Relaxed structures: P2O5

In P2O5, every O atom was replaced by S or Se. Each began in the structure of P2O5, and the atoms and the lattice relaxed within its symmetry.

P2O5 (Fdd2), relaxed in r2SCAN (VASP):
{"group": "Fdd2", "cell": {"a": 8.131, "b": 16.321, "c": 5.267}, "sites": [["O", "8a", 0, 0, 0.2512], ["O", "16b", 0.0692, 0.1364, 0.4216], ["O", "16b", 0.0843, 0.1946, 0.8792], ["P", "16b", 0.081, 0.425, 0.8957]]}

P2S5 (Fdd2), unstable to distortion according to a learned potential, relaxed in r2SCAN (VASP):
{"group": "Fdd2", "cell": {"a": 9.816, "b": 21.15, "c": 6.818}, "sites": [["P", "16b", 0.078, 0.4236, 0.9084], ["S", "8a", 0, 0, 0.2347], ["S", "16b", 0.0583, 0.1534, 0.3897], ["S", "16b", 0.0938, 0.1898, 0.9066]]}

P2Se5 (Fdd2), relaxed in r2SCAN (VASP):
{"group": "Fdd2", "cell": {"a": 10.403, "b": 22.834, "c": 7.162}, "sites": [["P", "16b", 0.0785, 0.4243, 0.9077], ["Se", "8a", 0, 0, 0.2242], ["Se", "16b", 0.0505, 0.1558, 0.3854], ["Se", "16b", 0.0972, 0.1916, 0.9169]]}
